Relaxed structures: MoAlSb

In MoAlSb, a fraction x of the Al atoms was replaced by Ga. Every composition used one cell of 9 atoms with 3 of these sites, and the atoms and the lattice relaxed.

MoAlSb (I4mm), relaxed in SG4 (VASP):
{"group": "I4mm", "cell": {"a": 3.43, "c": 8.569}, "sites": [["Al", "2a", 0, 0, 0.6578], ["Mo", "2a", 0, 0, 0.9997], ["Sb", "2a", 0, 0, 0.3359]]}

MoAlSb (I4mm), relaxed in r2SCAN+SOC (our DFT code):
{"group": "I4mm", "cell": {"a": 3.453, "c": 8.577}, "sites": [["Al", "2a", 0, 0, 0.6578], ["Mo", "2a", 0, 0, 0.9996], ["Sb", "2a", 0, 0, 0.336]]}

MoAlSb (I4mm), relaxed in HSE06 (our DFT code):
{"group": "I4mm", "cell": {"a": 3.435, "c": 8.542}, "sites": [["Al", "2a", 0, 0, 0.3425], ["Mo", "2a", 0, 0, 0.0009], ["Sb", "2a", 0, 0, 0.6632]]}

MoAlSb (I4mm), relaxed in vdW-DF (SIESTA):
{"group": "I4mm", "cell": {"a": 3.533, "c": 8.814}, "sites": [["Al", "2a", 0, 0, 0.6563], ["Mo", "2a", 0, 0, 0.0007], ["Sb", "2a", 0, 0, 0.3364]]}

Mo3Al2GaSb3 (Fmm2), relaxed in PBEsol (our DFT code):
{"group": "Fmm2", "cell": {"a": 4.857, "b": 14.572, "c": 8.58}, "sites": [["Al", "8c", 0, 0.1671, 0.1577], ["Ga", "4a", 0, 0, 0.6565], ["Mo", "4a", 0, 0, 0.0011], ["Mo", "8c", 0, 0.1666, 0.4995], ["Sb", "4a", 0, 0, 0.3349], ["Sb", "8c", 0, 0.1668, 0.8367]]}

Mo3Al2GaSb3 (Fmm2), relaxed in SG4 (VASP):
{"group": "Fmm2", "cell": {"a": 4.852, "b": 14.557, "c": 8.578}, "sites": [["Al", "8c", 0, 0.167, 0.1579], ["Ga", "4a", 0, 0, 0.6569], ["Mo", "4a", 0, 0, 0.001], ["Mo", "8c", 0, 0.1666, 0.4994], ["Sb", "4a", 0, 0, 0.3349], ["Sb", "8c", 0, 0.1667, 0.8364]]}

Mo3Al2GaSb3 (Fmm2), relaxed in r2SCAN+SOC (our DFT code):
{"group": "Fmm2", "cell": {"a": 4.887, "b": 14.665, "c": 8.589}, "sites": [["Al", "8c", 0, 0.167, 0.1577], ["Ga", "4a", 0, 0, 0.657], ["Mo", "4a", 0, 0, 0.0006], ["Mo", "8c", 0, 0.1667, 0.4993], ["Sb", "4a", 0, 0, 0.3351], ["Sb", "8c", 0, 0.167, 0.8367]]}

Mo3Al2GaSb3 (Fmm2), relaxed in HSE06 (our DFT code):
{"group": "Fmm2", "cell": {"a": 4.862, "b": 14.589, "c": 8.555}, "sites": [["Al", "8c", 0, 0.1669, 0.1574], ["Ga", "4a", 0, 0, 0.6571], ["Mo", "4a", 0, 0, 0.9999], ["Mo", "8c", 0, 0.1668, 0.4988], ["Sb", "4a", 0, 0, 0.336], ["Sb", "8c", 0, 0.167, 0.8374]]}

Mo3Al2GaSb3 (Fmm2), relaxed in vdW-DF (SIESTA):
{"group": "Fmm2", "cell": {"a": 5.005, "b": 15.019, "c": 8.86}, "sites": [["Al", "8c", 0, 0.1667, 0.1558], ["Ga", "4a", 0, 0, 0.6555], ["Mo", "4a", 0, 0, 0.0022], ["Mo", "8c", 0, 0.1672, 0.5002], ["Sb", "4a", 0, 0, 0.3361], ["Sb", "8c", 0, 0.1674, 0.8373]]}

Mo3AlGa2Sb3 (Fmm2), relaxed in PBEsol (our DFT code):
{"group": "Fmm2", "cell": {"a": 4.857, "b": 14.574, "c": 8.593}, "sites": [["Al", "4a", 0, 0, 0.991], ["Ga", "8c", 0, 0.1665, 0.4898], ["Mo", "4a", 0, 0, 0.3326], ["Mo", "8c", 0, 0.1667, 0.8344], ["Sb", "4a", 0, 0, 0.6705], ["Sb", "8c", 0, 0.1665, 0.1689]]}

Mo3AlGa2Sb3 (Fmm2), relaxed in HSE06 (our DFT code):
{"group": "Fmm2", "cell": {"a": 4.866, "b": 14.602, "c": 8.569}, "sites": [["Al", "4a", 0, 0, 0.9906], ["Ga", "8c", 0, 0.1666, 0.4903], ["Mo", "4a", 0, 0, 0.3318], ["Mo", "8c", 0, 0.1666, 0.8331], ["Sb", "4a", 0, 0, 0.6712], ["Sb", "8c", 0, 0.1663, 0.17]]}

MoGaSb (I4mm), relaxed in SG4 (VASP):
{"group": "I4mm", "cell": {"a": 3.431, "c": 8.599}, "sites": [["Ga", "2a", 0, 0, 0.3433], ["Mo", "2a", 0, 0, 0.9992], ["Sb", "2a", 0, 0, 0.6641]]}

MoGaSb (I4mm), relaxed in r2SCAN+SOC (our DFT code):
{"group": "I4mm", "cell": {"a": 3.461, "c": 8.617}, "sites": [["Ga", "2a", 0, 0, 0.3435], ["Mo", "2a", 0, 0, 0.9997], ["Sb", "2a", 0, 0, 0.6634]]}

MoGaSb (started in I4mm), relaxed in HSE06 (our DFT code):
{"group": "Fmm2", "cell": {"a": 4.87, "b": 4.871, "c": 8.583}, "sites": [["Ga", "4a", 0, 0, 0.6567], ["Mo", "4a", 0, 0, 0.9995], ["Sb", "4a", 0, 0, 0.3372]]}

MoGaSb (I4mm), relaxed in vdW-DF (SIESTA):
{"group": "I4mm", "cell": {"a": 3.548, "c": 8.97}, "sites": [["Ga", "2a", 0, 0, 0.6539], ["Mo", "2a", 0, 0, 0.0016], ["Sb", "2a", 0, 0, 0.3379]]}
